Relaxed structures: AlB3P4

Sheets with different numbers of (001) layers were taken from layered AlB3P4, stacked as in the bulk. Indices refer to the conventional cell of the ordered crystal (C2/m). Each sheet stands free in vacuum, and its atoms and in-plane lattice relaxed.

A sheet of AlB3P4 (C2/m), 1 layer, relaxed in rVV10:
16
Lattice="6.6059 0.0024 0 -3.286 5.7306 0 0 0 16.5898" pbc="T T F"
P -1.529 2.812 6.53
B 0.107 3.766 6.54
P -3.13 5.64 6.484
P 0.12 5.659 6.53
B 1.772 0.86 6.567
P 1.783 2.796 6.573
B 3.456 3.768 6.567
Al 5.121 0.862 7.783
Al -0.112 3.893 8.807
B 1.553 0.987 10.023
P 3.226 1.96 10.016
B 3.237 3.895 10.023
B 4.902 0.989 10.05
P -0.068 1.94 10.06
P -1.753 4.843 10.105
P 1.603 4.826 10.06

A sheet of AlB3P4 (C2/m), 2 layers, relaxed in rVV10:
32
Lattice="6.6064 0.0008 0 -3.2876 5.7303 0 0 0 23.7569" pbc="T T F"
P 3.114 0.098 6.511
P 6.472 0.078 6.471
P 4.784 2.981 6.511
B -0.186 3.934 6.525
B 1.48 1.028 6.553
P 1.49 2.964 6.563
B 3.164 3.935 6.553
Al 4.83 1.03 7.764
Al -0.403 4.06 8.793
B 1.267 1.15 10.009
B 4.617 1.153 10.031
P -0.354 2.105 10.044
P 2.941 2.123 10.01
B 2.952 4.059 10.009
P 1.317 4.99 10.044
P -2.037 5.006 10.109
P -1.16 4.498 13.648
P 0.445 1.669 13.713
P 3.756 1.651 13.747
B -1.176 2.623 13.748
B 2.081 2.622 13.726
P 2.093 4.515 13.713
B 0.458 5.446 13.748
Al -2.794 5.444 14.964
Al 1.868 2.745 15.992
P 1.913 0.793 17.246
P 5.207 0.811 17.194
B -1.389 2.745 17.204
P 3.583 3.677 17.246
B -3.011 5.57 17.231
B 0.246 5.57 17.204
P 0.225 3.696 17.286
